Relaxed structures: WSSe

In a sheet of WSSe, every W atom was replaced by Nb, Mo or Sn. Each began in the structure of WSSe, and the atoms and the in-plane lattice relaxed within its symmetry.

A sheet of NbSSe, relaxed in PBE (VASP):
9
Lattice="9.0231 0.0029 0 -0.645 3.3473 0 0 0 16.4636" pbc="T T F"
Se 3.918 0.755 6.508
Se 0.627 1.857 6.592
S 6.472 2.983 6.696
Nb 4.573 2.617 8.246
Nb 2.023 0.39 8.253
Nb 7.651 1.474 8.268
S 3.918 0.755 9.75
S 6.452 2.979 9.83
Se 0.645 1.86 9.924

A sheet of MoSSe, relaxed in PBE (VASP):
9
Lattice="8.591 -0.0001 0 -0.6152 3.1926 0 0 0 16.4221" pbc="T T F"
Se 3.725 0.718 6.502
Se 0.603 1.772 6.548
S 6.161 2.843 6.694
Mo 1.881 0.362 8.222
Mo 7.34 1.414 8.247
Mo 4.337 2.491 8.217
S 3.724 0.718 9.737
S 6.131 2.837 9.791
Se 0.634 1.778 9.922

A sheet of SnSSe, relaxed in PBE (VASP):
9
Lattice="9.9975 -0.0015 0 -0.7164 3.7179 0 0 0 16.4775" pbc="T T F"
Se 5.783 1.114 6.595
Se 2.111 2.335 6.627
S 8.601 3.585 6.851
Sn 4.309 2.758 8.196
Sn 1.452 0.28 8.283
Sn 7.874 1.517 8.283
S 3.633 0.7 9.668
S 6.393 3.16 9.705
Se 0.032 1.934 9.922

A sheet of SnSSe, held on the lattice of WSSe, relaxed in PBE (VASP):
9
Lattice="8.5956 -0.0002 0 -0.6155 3.1944 0 0 0 16.4287" pbc="T T F"
Se 5.091 0.981 4.842
Se 1.266 1.9 6.083
Sn 3.916 2.411 6.637
S 6.556 2.92 7.93
Sn 1.217 0.234 8.203
S 3.842 0.74 8.559
Sn 6.587 1.269 9.915
Se 0.633 1.779 10.345
S 5.447 2.706 11.456
